Relaxed structures: Mg14GaSn

One point defect at a time was put into Mg14GaSn: Ga-on-Mg antisite (site 2 of 7); Mg vacancy (site 5 of 7); H interstitial. The perfect cell has 32 atoms. Its lattice was held, and the atoms relaxed.

Mg14GaSn (Amm2), relaxed in r2SCAN:
{"group": "Amm2", "cell": {"a": 10.089, "b": 6.555, "c": 10.715}, "sites": [["Ga", "2b", 0.5, 0, 0.9964], ["Mg", "2a", 0, 0, 0.0045], ["Mg", "2a", 0, 0, 0.5056], ["Mg", "4c", 0.2487, 0, 0.3294], ["Mg", "4c", 0.253, 0, 0.8297], ["Mg", "4d", 0, 0.2494, 0.7531], ["Mg", "4e", 0.5, 0.2491, 0.253], ["Mg", "8f", 0.2571, 0.2443, 0.0785], ["Sn", "2b", 0.5, 0, 0.4997]]}

Mg14GaSn (Amm2), relaxed in PBEsol:
{"group": "Amm2", "cell": {"a": 10.154, "b": 6.494, "c": 10.715}, "sites": [["Ga", "2b", 0.5, 0, 0.9968], ["Mg", "2a", 0, 0, 0.0029], ["Mg", "2a", 0, 0, 0.5039], ["Mg", "4c", 0.2492, 0, 0.3302], ["Mg", "4c", 0.2536, 0, 0.8308], ["Mg", "4d", 0, 0.2492, 0.7518], ["Mg", "4e", 0.5, 0.2492, 0.2524], ["Mg", "8f", 0.2569, 0.2449, 0.0792], ["Sn", "2b", 0.5, 0, 0.4997]]}

A neutral Ga-on-Mg antisite (site 2 of 7) in Mg14GaSn (Amm2), 32-atom cell, relaxed in r2SCAN:
32
Lattice="0 -6.5553 0 10.0887 0 0 0 0 10.7148" pbc="T T T"
Mg 0 -3.278 0.059
Mg 0 0 0.053
Mg 2.59 -4.947 0.86
Mg 7.499 -4.947 0.86
Mg 2.59 -1.608 0.86
Mg 7.499 -1.608 0.86
Mg 5.044 -4.925 2.725
Mg 5.044 -1.63 2.725
Mg 0 -4.914 2.766
Mg 0 -1.642 2.766
Mg 2.564 -3.278 3.547
Mg 7.525 -3.278 3.547
Mg 2.477 0 3.559
Mg 7.612 0 3.559
Ga 5.044 -3.278 5.345
Mg 0 -3.278 5.391
Ga 0 0 5.391
Sn 5.044 0 5.351
Mg 2.548 -4.893 6.18
Mg 7.54 -4.893 6.18
Mg 2.548 -1.662 6.18
Mg 7.54 -1.662 6.18
Mg 0 -4.962 8.002
Mg 5.044 -4.897 8.031
Mg 5.044 -1.658 8.031
Mg 0 -1.594 8.002
Mg 2.487 -3.278 8.866
Mg 7.602 -3.278 8.866
Mg 2.568 0 8.912
Mg 7.521 0 8.912
Sn 5.044 -3.278 10.695
Ga 5.044 0 10.687

A neutral Ga-on-Mg antisite (site 2 of 7) in Mg14GaSn (Amm2), 32-atom cell, relaxed in PBEsol:
32
Lattice="0 -6.4938 0 10.154 0 0 0 0 10.7154" pbc="T T T"
Mg 0 -3.247 0.043
Mg 0 0 0.038
Mg 2.605 -4.899 0.868
Mg 7.549 -4.899 0.868
Mg 2.605 -1.595 0.868
Mg 7.549 -1.595 0.868
Mg 5.077 -4.879 2.718
Mg 5.077 -1.615 2.718
Mg 0 -4.869 2.753
Mg 0 -1.625 2.753
Mg 2.585 -3.247 3.56
Mg 7.569 -3.247 3.56
Mg 2.5 0 3.57
Mg 7.654 0 3.57
Ga 5.077 -3.247 5.344
Mg 0 -3.247 5.374
Ga 0 0 5.377
Sn 5.077 0 5.351
Mg 2.567 -4.852 6.188
Mg 7.587 -4.852 6.188
Mg 2.567 -1.641 6.188
Mg 7.587 -1.641 6.188
Mg 0 -4.912 7.993
Mg 5.077 -4.855 8.026
Mg 0 -1.582 7.993
Mg 5.077 -1.638 8.026
Mg 2.51 -3.247 8.875
Mg 7.644 -3.247 8.875
Mg 2.587 0 8.918
Mg 7.567 0 8.918
Sn 5.077 -3.247 10.695
Ga 5.077 0 10.684

A neutral Mg vacancy (site 5 of 7) in Mg14GaSn (Amm2), 32-atom cell, relaxed in r2SCAN:
31
Lattice="0 -6.5553 0 10.0887 0 0 0 0 10.7148" pbc="T T T"
Mg 0 -0.036 0.034
Mg 0 -3.267 0.064
Mg 2.591 -4.952 0.793
Mg 7.497 -4.952 0.793
Mg 2.594 -1.599 0.836
Mg 7.495 -1.599 0.836
Mg 0 -4.92 2.734
Mg 5.044 -4.932 2.667
Mg 0 -1.648 2.748
Mg 5.044 -1.641 2.726
Mg 2.507 -6.551 3.53
Mg 7.582 -6.551 3.53
Mg 2.55 -3.29 3.536
Mg 7.539 -3.29 3.536
Sn 5.044 -6.51 5.35
Ga 5.044 -3.32 5.315
Mg 0 -3.258 5.496
Mg 0 -0.033 5.51
Mg 2.579 -4.88 6.215
Mg 7.51 -4.88 6.215
Mg 2.625 -1.676 6.18
Mg 7.464 -1.676 6.18
Mg 0 -4.93 8.104
Mg 5.044 -4.906 8.109
Mg 5.044 -1.637 8.073
Mg 2.44 -3.217 8.849
Mg 7.649 -3.217 8.849
Mg 2.499 -0.035 8.851
Mg 7.589 -0.035 8.851
Sn 5.044 -3.248 10.705
Ga 5.044 -0.008 10.678

A neutral Mg vacancy (site 5 of 7) in Mg14GaSn (Amm2), 32-atom cell, relaxed in PBEsol:
31
Lattice="0 -6.4938 0 10.154 0 0 0 0 10.7154" pbc="T T T"
Mg 0 -3.239 0.032
Mg 0 -0.039 0.004
Mg 2.609 -4.901 0.81
Mg 7.545 -4.901 0.81
Mg 2.611 -1.591 0.841
Mg 7.544 -1.591 0.841
Mg 0 -4.872 2.715
Mg 5.077 -4.879 2.675
Mg 0 -1.633 2.726
Mg 5.077 -1.625 2.709
Mg 2.53 -6.491 3.539
Mg 7.624 -6.491 3.539
Mg 2.573 -3.254 3.552
Mg 7.582 -3.254 3.552
Sn 5.077 -6.47 5.346
Ga 5.077 -3.268 5.322
Mg 0 -3.226 5.483
Mg 0 -0.033 5.488
Mg 2.601 -4.838 6.22
Mg 7.554 -4.838 6.22
Mg 2.624 -1.652 6.204
Mg 7.53 -1.652 6.204
Mg 0 -4.892 8.082
Mg 5.077 -4.861 8.091
Mg 5.077 -1.622 8.066
Mg 2.464 -3.195 8.859
Mg 7.69 -3.195 8.859
Mg 2.529 -0.028 8.868
Mg 7.625 -0.028 8.868
Sn 5.077 -3.226 10.697
Ga 5.077 -0.003 10.68

A neutral H interstitial in Mg14GaSn (Amm2), 32-atom cell, relaxed in r2SCAN:
33
Lattice="0 -6.5553 0 10.0887 0 0 0 0 10.7148" pbc="T T T"
Sn 5.012 -3.278 0.028
Mg 0.013 0 0.044
Mg 10.069 -3.278 0.052
Mg 2.602 -4.967 0.844
Mg 7.474 -4.965 0.826
Mg 2.602 -1.588 0.844
Mg 7.474 -1.591 0.826
H 3.824 0 2.155
Mg 0.004 -4.911 2.7
Mg 5.036 -4.944 2.742
Mg 0.004 -1.644 2.7
Mg 5.036 -1.612 2.742
Mg 2.526 -3.278 3.534
Mg 7.538 -3.278 3.509
Mg 7.584 0 3.517
Mg 2.485 0 3.569
Ga 5.027 -3.278 5.301
Mg 10.079 -3.278 5.395
Sn 5.046 0 5.384
Mg 10.07 0 5.418
Mg 2.58 -4.878 6.196
Mg 7.504 -4.869 6.173
Mg 2.58 -1.678 6.196
Mg 7.504 -1.686 6.173
Mg 5.055 -4.892 8.016
Mg 5.055 -1.664 8.016
Mg 0.013 -4.917 8.066
Mg 0.013 -1.638 8.066
Mg 7.567 0 8.846
Mg 2.515 -3.278 8.895
Mg 7.572 -3.278 8.881
Mg 2.574 0 8.887
Ga 5.114 0 10.477

A neutral H interstitial in Mg14GaSn (Amm2), 32-atom cell, relaxed in PBEsol:
33
Lattice="0 -6.4938 0 10.154 0 0 0 0 10.7154" pbc="T T T"
Sn 5.045 -3.247 0.023
Mg 10.135 -3.247 0.033
Mg 0.013 0 0.029
Mg 7.533 -4.909 0.836
Mg 7.533 -1.585 0.836
Mg 2.615 -4.916 0.856
Mg 2.615 -1.578 0.856
H 3.825 0 2.076
Mg 0.006 -4.863 2.69
Mg 5.077 -4.886 2.728
Mg 0.006 -1.631 2.69
Mg 5.077 -1.607 2.728
Mg 7.588 -3.247 3.528
Mg 7.627 0 3.524
Mg 2.554 -3.247 3.55
Mg 2.508 0 3.576
Ga 5.063 -3.247 5.31
Mg 10.145 -3.247 5.384
Sn 5.072 0 5.366
Mg 10.136 0 5.401
Mg 2.597 -4.837 6.209
Mg 7.551 -4.831 6.185
Mg 2.597 -1.657 6.209
Mg 7.551 -1.663 6.185
Mg 5.086 -4.852 8.017
Mg 5.086 -1.642 8.017
Mg 0.011 -4.872 8.055
Mg 0.011 -1.621 8.055
Mg 2.534 -3.247 8.904
Mg 7.613 -3.247 8.889
Mg 2.595 0 8.902
Mg 7.609 0 8.864
Ga 5.145 0 10.52
